Computed properties of SnSiSSe3 (P3m1)

SnSiSSe3 was modelled from SnGeSSe3 (P3m1; itself made from SnSe2 by substitution) by replacing Ge by Si.

How was it computed?
The geometry is from r2SCAN+D3(BJ) (VASP, 500 eV cutoff) under symmetry constraints. Single-point runs followed with the hybrid PBE0@PBE (GPAW). Values from PBE+D3(BJ) (GPAW) follow a separate relaxation.

Computing times, on virtual CPUs of a shared server
Method | k-points | One run
r2SCAN+D3(BJ) (VASP) | 12×12×3 | not given
r2SCAN+D3(BJ) (GPAW) | 12×12×3 | 1.8 min on 4 CPUs
PBE+D3(BJ) (GPAW) | 12×12×3 | 86 s on 2 CPUs
PBE0@PBE (GPAW) | 7×7×2 | 3.6 min on 2 CPUs
One run is the wall time to compute the 6-atom cell from scratch, at fixed geometry with those k-points, plus any analysis of its bands, orbitals and charges, which differs between methods.

The PBE0@PBE k-mesh misses a band edge, which was reached by a step of 0.11 eV along the r2SCAN+D3(BJ) bands. The formation energy's elemental references include the S8 molecule.

Where are the atoms?
The crystal is trigonal (P3m1). Its primitive cell in extended XYZ format, in Å:
6
Lattice="3.1241 0 -1.8037 -3.1241 0 -1.8037 0 12.2687 0" pbc="T T T"
S 1.041 1.576 -1.804
Si 0 6.096 0
Se 1.041 7.491 -1.804
Se -1.041 10.717 -1.804
Se -1.041 4.704 -1.804
Sn 0 0.088 0

Si has 6 Se at 2.50 to 2.51 Å; Sn has 3 S at 2.56 and 3 Se at 2.65 Å.

What does the calculation predict?
Property | r2SCAN+D3(BJ) | PBE0@PBE | PBE+D3(BJ)
Band gap (eV) | 0.66 | 1.68 | 0.32
Formation energy (eV/atom) | −0.412 | n/a | −0.375
Volume per atom (Å³) | 23.04 | n/a | 22.44
Harmonic-mean electron mass (m_e) | 0.363 | n/a | 0.352
Harmonic-mean hole mass (m_e) | 0.52 | n/a | 0.55

In r2SCAN+D3(BJ) the gap is indirect; the valence edge is mainly Se p; the conduction edge is mainly Se p and Si s.